Orthorhombic Cd3PbTe4 from first principles

Cd3PbTe4 was built from Cd3HgTe4 (Pmm2; itself made from CdTe by substitution) by replacing Hg by Pb.

Method
Structure relaxed by HSE06 in our DFT code. Also run on that structure: TASK (VASP). Relaxed separately: r2SCAN (our DFT code) and the machine-learned potential PET-MAD-S 1.6.

Computing times, on virtual CPUs of a shared Intel Xeon server
Method | k-points | One run
HSE06 (our DFT code) | 4×2×3 | 2.8 min on 2 CPUs
r2SCAN (our DFT code) | 5×3×4 | 3.4 min on 1 CPU
TASK (VASP) | 5×3×4 | not given
r2SCAN+rVV10 (our DFT code) | 5×3×4 | 2.1 min on 1 CPU
DD-RSH-CAM (VASP) | 3×2×2 | not given
PET-MAD-S 1.6 | n/a | under 1 s on 1 CPU
One run is the wall time to compute the 8-atom cell from scratch, at fixed geometry with those k-points, plus any analysis of its bands, orbitals and charges, which differs between methods. One run of DD-RSH-CAM (VASP) leaves out the run for its permittivity. Semilocal runs correct the energies, forces and stresses of HSE06 (our DFT code) for a coarse k-mesh, and a single run's time leaves them out.

Spin-orbit coupling is left out of the properties listed below, though the crystal holds Pb and Te. TASK is a meta-GGA for band gaps, whose exchange depends strongly on the kinetic energy density, with LDA correlation. The HSE06 k-mesh is coarse, which can put its gap about 0.05 eV off.

Structure
Orthorhombic, Pmm2 (No. 25), with a = 4.688 Å, b = 9.670 Å, c = 6.761 Å
Cd 1a (0, 0, 0.007), 2h (1/2, 0.233, 0.502)
Te 1c (1/2, 0, 0.764), 2g (0, 0.231, 0.265), 1d (1/2, 1/2, 0.697)
Pb 1b (0, 1/2, 0.997)

Cd has 4 Te at 2.83 to 2.90 Å.

Properties
Property | HSE06 | r2SCAN | PET-MAD-S 1.6 | TASK
Band gap (eV) | 1.55 | 1.25 | n/a | 1.90
Formation energy (eV/atom) | −0.489 | −0.470 | −0.492 | n/a
Volume per atom (Å³) | 38.31 | 38.21 | 38.02 | n/a
Harmonic-mean hole mass (m_e) | n/a | 0.76 | n/a | n/a
Highest TO phonon at Γ (cm⁻¹) | 144 | 144 | 145 | n/a

In HSE06 the gap is indirect. LDA in the program GPAW disagrees on the formation energy, giving −0.257 eV/atom. Local-orbital LDA in the program CP2K disagrees on the formation energy, giving −0.265 eV/atom.

Stability
At 0 K, HSE06 finds no imaginary vibration at the zone centre, though PBEsol in our DFT code finds it unstable against strain.